Relaxed structures: WIrCo2

The outermost plane of Ir on both faces of a (010) film of WIrCo2 was replaced by Ni, Ru or Rh. The film has 16 atoms in its cell. They relaxed, at the in-plane lattice that an earlier step gave it.

A (010) film of WIrCo2, about 9 Å thick ({10-10} on the underlying hexagonal axes), spin-polarized, relaxed in PBEsol:
16
Lattice="4.151 0 0 0 5.2877 0 0 0 20.3567" pbc="T T F"
Ir 3.113 0 6.548
W 3.113 2.644 6.644
Co 1.038 1.297 7.219
Co 1.038 3.991 7.219
Co 3.113 1.305 8.677
Co 3.113 3.982 8.677
W 1.038 2.644 9.305
Ir 1.038 0 9.438
Ir 3.113 2.644 10.918
W 3.113 0 11.052
Co 1.038 1.338 11.68
Co 1.038 3.949 11.68
Co 3.113 1.347 13.137
Co 3.113 3.941 13.137
W 1.038 0 13.712
Ir 1.038 2.644 13.809

A (010) film of WIrCo2, about 9 Å thick ({10-10} on the underlying hexagonal axes), spin-polarized, relaxed in r2SCAN (doubtful):
16
Lattice="4.151 0 0 0 5.2877 0 0 0 20.3567" pbc="T T F"
Ir 3.113 0 6.475
W 3.113 2.644 6.556
Co 1.038 1.329 7.185
Co 1.038 3.958 7.185
Co 3.113 1.35 8.622
Co 3.113 3.938 8.622
W 1.038 2.644 9.34
Ir 1.038 0 9.411
Ir 3.113 2.644 10.945
W 3.113 0 11.017
Co 1.038 1.294 11.735
Co 1.038 3.994 11.735
Co 3.113 1.315 13.172
Co 3.113 3.973 13.172
W 1.038 0 13.801
Ir 1.038 2.644 13.881

A (010) film of WIrCo2, about 9 Å thick ({10-10} on the underlying hexagonal axes), with Ni for the outermost Ir, spin-polarized, relaxed in PBEsol:
16
Lattice="4.151 0 0 0 5.2877 0 0 0 20.2617" pbc="T T F"
Ni 3.113 0 6.618
W 3.113 2.644 6.68
Co 1.038 1.303 7.164
Co 1.038 3.985 7.164
Co 3.113 1.308 8.635
Co 3.113 3.98 8.635
W 1.038 2.644 9.253
Ir 1.038 0 9.356
Ir 3.113 2.644 10.905
W 3.113 0 11.008
Co 1.038 1.336 11.627
Co 1.038 3.952 11.627
Co 3.113 1.341 13.097
Co 3.113 3.947 13.097
W 1.038 0 13.582
Ni 1.038 2.644 13.644

A (010) film of WIrCo2, about 9 Å thick ({10-10} on the underlying hexagonal axes), with Ni for the outermost Ir, spin-polarized, relaxed in r2SCAN (doubtful):
16
Lattice="4.151 0 0 0 5.2877 0 0 0 20.2617" pbc="T T F"
Ni 3.113 0 6.605
W 3.113 2.644 6.611
Co 1.038 1.314 7.126
Co 1.038 3.974 7.126
Co 3.113 1.346 8.591
Co 3.113 3.941 8.591
Ir 1.038 0 9.349
W 1.038 2.644 9.273
Ir 3.113 2.644 10.913
W 3.113 0 10.989
Co 1.038 1.297 11.671
Co 1.038 3.99 11.671
Co 3.113 1.33 13.136
Co 3.113 3.958 13.136
W 1.038 0 13.651
Ni 1.038 2.644 13.657

A (010) film of WIrCo2, about 9 Å thick ({10-10} on the underlying hexagonal axes), with Ru for the outermost Ir, spin-polarized, relaxed in PBEsol:
16
Lattice="4.151 0 0 0 5.2877 0 0 0 20.2617" pbc="T T F"
Ru 3.113 0 6.496
W 3.113 2.644 6.606
Co 1.038 1.307 7.186
Co 1.038 3.981 7.186
Co 3.113 1.316 8.618
Co 3.113 3.971 8.618
W 1.038 2.644 9.277
Ir 1.038 0 9.363
Ir 3.113 2.644 10.899
W 3.113 0 10.984
Co 1.038 1.328 11.643
Co 1.038 3.96 11.643
Co 3.113 1.337 13.076
Co 3.113 3.951 13.076
W 1.038 0 13.656
Ru 1.038 2.644 13.765

A (010) film of WIrCo2, about 9 Å thick ({10-10} on the underlying hexagonal axes), with Ru for the outermost Ir, spin-polarized, relaxed in r2SCAN (doubtful):
16
Lattice="4.151 0 0 0 5.2877 0 0 0 20.2617" pbc="T T F"
Ru 3.113 0 6.443
W 3.113 2.644 6.552
Co 1.038 1.327 7.142
Co 1.038 3.96 7.142
Co 3.113 1.334 8.6
Co 3.113 3.953 8.6
Ir 1.038 0 9.34
W 1.038 2.644 9.287
Ir 3.113 2.644 10.921
W 3.113 0 10.974
Co 1.038 1.309 11.661
Co 1.038 3.978 11.661
Co 3.113 1.316 13.12
Co 3.113 3.971 13.12
W 1.038 0 13.71
Ru 1.038 2.644 13.819

A (010) film of WIrCo2, about 9 Å thick ({10-10} on the underlying hexagonal axes), with Rh for the outermost Ir, spin-polarized, relaxed in PBEsol:
16
Lattice="4.151 0 0 0 5.2877 0 0 0 20.2617" pbc="T T F"
Rh 3.113 0 6.48
W 3.113 2.644 6.62
Co 1.038 1.327 7.18
Co 1.038 3.96 7.18
Co 3.113 1.326 8.622
Co 3.113 3.962 8.622
W 1.038 2.644 9.276
Ir 1.038 0 9.355
Ir 3.113 2.644 10.907
W 3.113 0 10.985
Co 1.038 1.318 11.64
Co 1.038 3.97 11.64
Co 3.113 1.316 13.082
Co 3.113 3.971 13.082
W 1.038 0 13.641
Rh 1.038 2.644 13.782

A (010) film of WIrCo2, about 9 Å thick ({10-10} on the underlying hexagonal axes), with Rh for the outermost Ir, spin-polarized, relaxed in r2SCAN (doubtful):
16
Lattice="4.151 0 0 0 5.2877 0 0 0 20.2617" pbc="T T F"
Rh 3.113 0 6.381
W 3.113 2.644 6.533
Co 1.038 1.34 7.145
Co 1.038 3.948 7.145
Co 3.113 1.35 8.566
Co 3.113 3.938 8.566
W 1.038 2.644 9.302
Ir 1.038 0 9.354
Ir 3.113 2.644 10.908
W 3.113 0 10.96
Co 1.038 1.294 11.695
Co 1.038 3.993 11.695
Co 3.113 1.304 13.117
Co 3.113 3.984 13.117
W 1.038 0 13.729
Rh 1.038 2.644 13.881
